Relaxed structures: TiV3O8

Biaxial strain was applied to TiV3O8 in the (001) plane. Positive strain is tensile. Indices refer to the conventional cell of the ordered crystal (Cm). The atoms and the rest of the lattice relaxed, so that the only stress is the imposed one.

TiV3O8 (Cm), spin-polarized, relaxed in r2SCAN (VASP):
{"group": "Cm", "cell": {"a": 12.029, "b": 3.708, "c": 6.435, "beta": 106.82}, "sites": [["O", "2a", 0.0582, 0.5, 0.3671], ["O", "2a", 0.1353, 0.5, 0.9967], ["O", "2a", 0.136, 0, 0.7025], ["O", "2a", 0.237, 0, 0.347], ["O", "2a", 0.2616, 0.5, 0.6514], ["O", "2a", 0.3602, 0, 0.9919], ["O", "2a", 0.3687, 0.5, 0.2982], ["O", "2a", 0.4453, 0, 0.6358], ["Ti", "2a", 0.1958, 0.5, 0.2828], ["V", "2a", 0.0999, 0.5, 0.7043], ["V", "2a", 0.3023, 0, 0.7218], ["V", "2a", 0.3996, 0, 0.3005]]}

TiV3O8 (Cm), spin-polarized, relaxed in PBEsol (VASP):
{"group": "Cm", "cell": {"a": 11.951, "b": 3.71, "c": 6.378, "beta": 107.05}, "sites": [["O", "2a", 0.0566, 0.5, 0.3648], ["O", "2a", 0.1341, 0, 0.6981], ["O", "2a", 0.1369, 0.5, 0.9969], ["O", "2a", 0.2381, 0, 0.3506], ["O", "2a", 0.264, 0.5, 0.6553], ["O", "2a", 0.3592, 0, 0.9961], ["O", "2a", 0.3696, 0.5, 0.3016], ["O", "2a", 0.4437, 0, 0.6388], ["Ti", "2a", 0.1979, 0.5, 0.285], ["V", "2a", 0.0999, 0.5, 0.7027], ["V", "2a", 0.3016, 0, 0.7162], ["V", "2a", 0.3985, 0, 0.2939]]}

TiV3O8 (Cm), -1.2% biaxial strain in the (001) plane, spin-polarized, relaxed in r2SCAN (VASP):
{"group": "Cm", "cell": {"a": 11.883, "b": 3.663, "c": 6.502, "beta": 106.56}, "sites": [["O", "2a", 0.0593, 0.5, 0.3725], ["O", "2a", 0.1317, 0.5, 0.995], ["O", "2a", 0.137, 0, 0.7055], ["O", "2a", 0.235, 0, 0.3442], ["O", "2a", 0.2636, 0.5, 0.6535], ["O", "2a", 0.3631, 0, 0.993], ["O", "2a", 0.3681, 0.5, 0.2954], ["O", "2a", 0.444, 0, 0.6317], ["Ti", "2a", 0.1932, 0.5, 0.2764], ["V", "2a", 0.1008, 0.5, 0.7054], ["V", "2a", 0.305, 0, 0.727], ["V", "2a", 0.3992, 0, 0.3004]]}

TiV3O8 (Cm), -1.2% biaxial strain in the (001) plane, spin-polarized, relaxed in PBEsol (VASP):
{"group": "Cm", "cell": {"a": 11.806, "b": 3.667, "c": 6.445, "beta": 106.8}, "sites": [["O", "2a", 0.0577, 0.5, 0.3713], ["O", "2a", 0.1332, 0.5, 0.9957], ["O", "2a", 0.1348, 0, 0.7013], ["O", "2a", 0.2365, 0, 0.349], ["O", "2a", 0.2659, 0.5, 0.6571], ["O", "2a", 0.3616, 0, 0.9964], ["O", "2a", 0.369, 0.5, 0.298], ["O", "2a", 0.4428, 0, 0.6323], ["Ti", "2a", 0.1951, 0.5, 0.279], ["V", "2a", 0.1014, 0.5, 0.7044], ["V", "2a", 0.3043, 0, 0.7217], ["V", "2a", 0.3978, 0, 0.2938]]}

TiV3O8 (Cm), -2.4% biaxial strain in the (001) plane, spin-polarized, relaxed in r2SCAN (VASP):
{"group": "Cm", "cell": {"a": 11.738, "b": 3.619, "c": 6.589, "beta": 106.25}, "sites": [["O", "2a", 0.0573, 0.5, 0.3726], ["O", "2a", 0.133, 0, 0.7073], ["O", "2a", 0.1336, 0.5, 0.0039], ["O", "2a", 0.2336, 0, 0.3422], ["O", "2a", 0.2676, 0.5, 0.6613], ["O", "2a", 0.3617, 0.5, 0.292], ["O", "2a", 0.3727, 0, 0.0087], ["O", "2a", 0.4393, 0, 0.6216], ["Ti", "2a", 0.3101, 0, 0.7328], ["V", "2a", 0.1008, 0.5, 0.6981], ["V", "2a", 0.1917, 0.5, 0.2649], ["V", "2a", 0.3986, 0, 0.2947]]}

TiV3O8 (Cm), -2.4% biaxial strain in the (001) plane, spin-polarized, relaxed in PBEsol (VASP):
{"group": "Cm", "cell": {"a": 11.663, "b": 3.622, "c": 6.529, "beta": 106.47}, "sites": [["O", "2a", 0.0592, 0.5, 0.378], ["O", "2a", 0.1295, 0.5, 0.9931], ["O", "2a", 0.1357, 0, 0.7036], ["O", "2a", 0.2343, 0, 0.3454], ["O", "2a", 0.2684, 0.5, 0.6608], ["O", "2a", 0.3647, 0, 0.9982], ["O", "2a", 0.3682, 0.5, 0.2944], ["O", "2a", 0.4411, 0, 0.6264], ["Ti", "2a", 0.1917, 0.5, 0.2708], ["V", "2a", 0.1021, 0.5, 0.7051], ["V", "2a", 0.3074, 0, 0.7294], ["V", "2a", 0.3977, 0, 0.2947]]}

TiV3O8 (Cm), -3.6% biaxial strain in the (001) plane, spin-polarized, relaxed in r2SCAN (VASP):
{"group": "Cm", "cell": {"a": 11.594, "b": 3.574, "c": 6.7, "beta": 105.9}, "sites": [["O", "2a", 0.0589, 0.5, 0.3766], ["O", "2a", 0.1299, 0.5, 0.9985], ["O", "2a", 0.1346, 0, 0.7099], ["O", "2a", 0.2298, 0, 0.3349], ["O", "2a", 0.271, 0.5, 0.6698], ["O", "2a", 0.36, 0.5, 0.2899], ["O", "2a", 0.3775, 0, 0.0144], ["O", "2a", 0.4374, 0, 0.6161], ["Ti", "2a", 0.3142, 0, 0.7444], ["V", "2a", 0.1004, 0.5, 0.6958], ["V", "2a", 0.1879, 0.5, 0.2542], ["V", "2a", 0.3983, 0, 0.2953]]}

TiV3O8 (Cm), -3.6% biaxial strain in the (001) plane, spin-polarized, relaxed in PBEsol (VASP):
{"group": "Cm", "cell": {"a": 11.52, "b": 3.578, "c": 6.639, "beta": 106.12}, "sites": [["O", "2a", 0.0608, 0.5, 0.3783], ["O", "2a", 0.1317, 0.5, 0.9974], ["O", "2a", 0.1333, 0, 0.7084], ["O", "2a", 0.2285, 0, 0.3322], ["O", "2a", 0.2686, 0.5, 0.6624], ["O", "2a", 0.3627, 0.5, 0.2945], ["O", "2a", 0.3747, 0, 0.012], ["O", "2a", 0.4389, 0, 0.616], ["Ti", "2a", 0.3122, 0, 0.7402], ["V", "2a", 0.1016, 0.5, 0.7036], ["V", "2a", 0.189, 0.5, 0.26], ["V", "2a", 0.3982, 0, 0.295]]}

TiV3O8 (Cm), -3.6% biaxial strain in the (001) plane, other dimensions held, spin-polarized, relaxed in r2SCAN (VASP):
{"group": "Cm", "cell": {"a": 11.594, "b": 3.574, "c": 6.417, "beta": 106.23}, "sites": [["O", "2a", 0.0604, 0.5, 0.3775], ["O", "2a", 0.1243, 0.5, 0.9943], ["O", "2a", 0.1364, 0, 0.7083], ["O", "2a", 0.2341, 0, 0.3477], ["O", "2a", 0.2664, 0.5, 0.6534], ["O", "2a", 0.3673, 0, 0.9957], ["O", "2a", 0.3682, 0.5, 0.2907], ["O", "2a", 0.4425, 0, 0.6273], ["Ti", "2a", 0.1924, 0.5, 0.2729], ["V", "2a", 0.1013, 0.5, 0.7055], ["V", "2a", 0.307, 0, 0.7281], ["V", "2a", 0.3996, 0, 0.2987]]}

TiV3O8 (Cm), -3.6% biaxial strain in the (001) plane, other dimensions held, spin-polarized, relaxed in PBEsol (VASP):
{"group": "Cm", "cell": {"a": 11.52, "b": 3.578, "c": 6.358, "beta": 106.46}, "sites": [["O", "2a", 0.0591, 0.5, 0.3751], ["O", "2a", 0.1273, 0.5, 0.9944], ["O", "2a", 0.1332, 0, 0.702], ["O", "2a", 0.2352, 0, 0.3529], ["O", "2a", 0.2686, 0.5, 0.6569], ["O", "2a", 0.3647, 0, 0.9977], ["O", "2a", 0.3707, 0.5, 0.2966], ["O", "2a", 0.4416, 0, 0.6283], ["Ti", "2a", 0.1941, 0.5, 0.2756], ["V", "2a", 0.1023, 0.5, 0.7038], ["V", "2a", 0.3057, 0, 0.7227], ["V", "2a", 0.3976, 0, 0.294]]}
